Computed properties of In3TiRh4 (P4/mmm)

In3TiRh4 was modelled from Mg3TiRh4 (P4/mmm) by replacing Mg by Al, then replacing Al by In.

How was it computed?
The geometry is from r2SCAN (our DFT code, 500 eV cutoff) under symmetry constraints. Values from the hybrid HSE06 (our DFT code) and PBEsol (our DFT code) follow a separate relaxation.

Computing times, on virtual CPUs of a shared Intel Xeon server
Method | k-points | One run
r2SCAN (our DFT code) | 9×9×6 | 3.3 min on 1 CPU
PBEsol (our DFT code) | 9×9×6 | 4.9 min on 1 CPU
r2SCAN (our DFT code, second run) | 9×9×6 | 1.8 min on 1 CPU
HSE06 (our DFT code) | 7×7×5 | 94 s on 6 CPUs
RPA@r2SCAN (VASP) | n/a | not given
One run is the wall time to compute the 8-atom cell from scratch, at fixed geometry with those k-points, plus any analysis of its bands, orbitals and charges, which differs between methods. The RPA's time for a cell covers about twenty starts of its program, on the primitive cell and several k-meshes, which count as one run.

HSE06 tends to make a metal's bands too wide and its moments too large, so a GGA is often nearer to measurement. The density of states is a broadened average over interpolated bands, and can be 20% or more from the value at the Fermi level itself.

Where are the atoms?
The crystal is tetragonal (P4/mmm). Its primitive cell in JSON:
{"lattice_angstrom": [[4.3338, 0.0, 0.0], [0.0, 4.3338, 0.0], [0.0, 0.0, 6.8121]], "species": ["In", "In", "In", "Ti", "Rh", "Rh", "Rh", "Rh"], "fractional": [[0.0, 0.0, 0.0], [0.0, 0.0, 0.5], [0.5, 0.5, 0.0], [0.5, 0.5, 0.5], [0.0, 0.5, 0.261], [0.0, 0.5, 0.739], [0.5, 0.0, 0.261], [0.5, 0.0, 0.739]]}

What does the calculation predict?
Property | r2SCAN | HSE06 | PBEsol
Formation energy (eV/atom) | −0.637 | −0.781 | −0.557
Volume per atom (Å³) | 15.99 | 15.87 | 15.75
Bulk modulus (GPa) | n/a | 183 | 185
Density of states at E_F (states/eV per atom) | 0.44 | 0.34 | 0.45
Shear modulus (GPa) | n/a | 72 | 64
Debye temperature from elasticity (K) | n/a | 347 | 328

It has no band gap in r2SCAN. It has none in HSE06 either.

What is known of its stability?
At 0 K, r2SCAN finds no imaginary vibration at the zone centre. The RPA's numerical error is about 5 meV per atom in a crystal with a clear gap and 15 in one without, or at times three times that, so it doesn't resolve smaller differences. In RPA@r2SCAN (VASP), at the r2SCAN geometry, this crystal's formation energy from the elements is −0.618 eV/atom.